Relaxed structures: NbCd3

In NbCd3, every Nb atom was replaced by V, Cr or Zr. Each began in the structure of NbCd3, and the atoms and the lattice relaxed within its symmetry.

NbCd3 (Pm-3m), relaxed in LAK (VASP):
{"group": "Pm-3m", "cell": {"a": 4.389}, "sites": [["Cd", "3c", 0, 0.5, 0.5], ["Nb", "1a", 0, 0, 0]]}

NbCd3 (Pm-3m), relaxed in MS0 (VASP):
{"group": "Pm-3m", "cell": {"a": 4.254}, "sites": [["Cd", "3c", 0, 0.5, 0.5], ["Nb", "1a", 0, 0, 0]]}

NbCd3 (Pm-3m), relaxed in WC (SIESTA):
{"group": "Pm-3m", "cell": {"a": 4.236}, "sites": [["Cd", "3c", 0, 0.5, 0.5], ["Nb", "1a", 0, 0, 0]]}

VCd3 (Pm-3m), spin-polarized, relaxed in PBEsol (VASP):
{"group": "Pm-3m", "cell": {"a": 4.223}, "sites": [["Cd", "3c", 0, 0.5, 0.5], ["V", "1a", 0, 0, 0]]}

VCd3 (Pm-3m), spin-polarized, relaxed in LAK (VASP):
{"group": "Pm-3m", "cell": {"a": 4.421}, "sites": [["Cd", "3c", 0, 0.5, 0.5], ["V", "1a", 0, 0, 0]]}

CrCd3 (Pm-3m), spin-polarized, not the ground state, relaxed in PBEsol (VASP):
{"group": "Pm-3m", "cell": {"a": 4.23}, "sites": [["Cd", "3c", 0, 0.5, 0.5], ["Cr", "1a", 0, 0, 0]]}

CrCd3 (Pm-3m), spin-polarized, not the ground state, relaxed in LAK (VASP):
{"group": "Pm-3m", "cell": {"a": 4.428}, "sites": [["Cd", "3c", 0, 0.5, 0.5], ["Cr", "1a", 0, 0, 0]]}

CrCd3 (Pm-3m), spin-polarized, not the ground state, relaxed in MS0 (VASP):
{"group": "Pm-3m", "cell": {"a": 4.267}, "sites": [["Cd", "3c", 0, 0.5, 0.5], ["Cr", "1a", 0, 0, 0]]}

CrCd3 (Pm-3m), spin-polarized, not the ground state, relaxed in WC (SIESTA):
{"group": "Pm-3m", "cell": {"a": 4.234}, "sites": [["Cd", "3c", 0, 0.5, 0.5], ["Cr", "1a", 0, 0, 0]]}

ZrCd3 (Pm-3m), relaxed in r2SCAN (VASP):
{"group": "Pm-3m", "cell": {"a": 4.393}, "sites": [["Cd", "3c", 0, 0.5, 0.5], ["Zr", "1a", 0, 0, 0]]}

ZrCd3 (Pm-3m), relaxed in LAK (VASP):
{"group": "Pm-3m", "cell": {"a": 4.499}, "sites": [["Cd", "3c", 0, 0.5, 0.5], ["Zr", "1a", 0, 0, 0]]}

ZrCd3 (Pm-3m), relaxed in MS0 (VASP):
{"group": "Pm-3m", "cell": {"a": 4.372}, "sites": [["Cd", "3c", 0, 0.5, 0.5], ["Zr", "1a", 0, 0, 0]]}

VCd3 (Pm-3m), held on the lattice of NbCd3, spin-polarized, relaxed in r2SCAN (VASP):
{"group": "Pm-3m", "cell": {"a": 4.278}, "sites": [["Cd", "3c", 0, 0.5, 0.5], ["V", "1a", 0, 0, 0]]}

VCd3 (Pm-3m), held on the lattice of NbCd3, spin-polarized, relaxed in PBEsol (VASP):
{"group": "Pm-3m", "cell": {"a": 4.237}, "sites": [["Cd", "3c", 0, 0.5, 0.5], ["V", "1a", 0, 0, 0]]}

VCd3 (Pm-3m), held on the lattice of NbCd3, spin-polarized, relaxed in LAK (VASP):
{"group": "Pm-3m", "cell": {"a": 4.389}, "sites": [["Cd", "3c", 0, 0.5, 0.5], ["V", "1a", 0, 0, 0]]}

VCd3 (Pm-3m), held on the lattice of NbCd3, spin-polarized, relaxed in MS0 (VASP):
{"group": "Pm-3m", "cell": {"a": 4.253}, "sites": [["Cd", "3c", 0, 0.5, 0.5], ["V", "1a", 0, 0, 0]]}
